Relaxed structures from a DFT study of interstitial Ti in SnO2 (P42/mnm)

They can include metastable forms and reference structures, such as a clean host or a free molecule. Learned potentials proposed many of the starting structures, and made any amorphous part.

A periodic cell (O48Sn24Ti, charge +2), relaxed in DD-RSH-CAM:
73
Lattice="9.5187 0 0 0 9.5187 0 0 0 9.6027" pbc="T T T"
Ti 2.433 0.019 0.022
O 6.318 1.505 -0.001
O 3.325 3.315 0.003
O 8.104 3.281 0
Sn 4.804 4.763 0
O 6.195 6.251 0
O 3.397 7.957 0.002
O 3.637 0.756 1.373
O 1.15 8.764 1.36
Sn 7.156 2.461 1.639
O 0.934 3.912 1.609
O 5.714 3.873 1.601
O 3.843 5.613 1.616
O 8.591 5.651 1.604
Sn 7.154 7.059 1.642
O 8.558 0.928 1.655
Sn 2.402 2.568 1.657
Sn 2.372 6.962 1.655
O 5.753 8.586 1.665
Sn 0.037 0.047 3.222
O 1.479 1.503 3.164
O 6.136 1.477 3.158
O 3.381 3.289 3.234
O 8.07 3.278 3.235
Sn 4.812 4.774 3.233
Sn 9.489 4.75 3.234
O 1.401 6.235 3.234
O 6.235 6.242 3.237
O 3.302 8.026 3.165
O 8.168 8.045 3.16
Sn 4.744 9.48 3.222
O 3.797 0.871 4.803
O 8.58 0.911 4.807
Sn 7.095 2.334 4.802
Sn 2.387 2.381 4.802
O 0.943 3.841 4.798
O 5.716 3.843 4.801
O 3.841 5.685 4.803
O 8.583 5.68 4.803
Sn 2.396 7.145 4.802
Sn 7.207 7.189 4.801
O 5.721 8.612 4.8
O 0.988 8.656 4.796
Sn 0.045 0.039 6.387
O 1.482 1.499 6.435
O 6.134 1.479 6.445
O 3.38 3.291 6.37
O 8.069 3.281 6.366
Sn 9.493 4.75 6.368
Sn 4.808 4.777 6.372
O 1.401 6.238 6.37
O 6.235 6.242 6.366
O 3.301 8.028 6.439
O 8.169 8.042 6.442
Sn 4.741 9.482 6.38
O 8.552 0.933 7.946
Sn 2.403 2.561 7.946
O 5.753 8.586 7.927
Sn 7.155 2.464 7.962
O 0.935 3.91 7.987
O 5.711 3.875 7.998
O 3.841 5.621 7.995
O 8.591 5.65 8
Sn 2.369 6.974 7.95
Sn 7.154 7.058 7.96
O 3.642 0.758 8.246
O 1.142 8.767 8.23
Sn 9.181 0.055 9.597
O 1.383 1.557 9.599
Sn 9.495 4.762 9.601
O 1.451 6.208 9.601
O 7.974 8.031 9.602
Sn 5.175 9.442 9.597
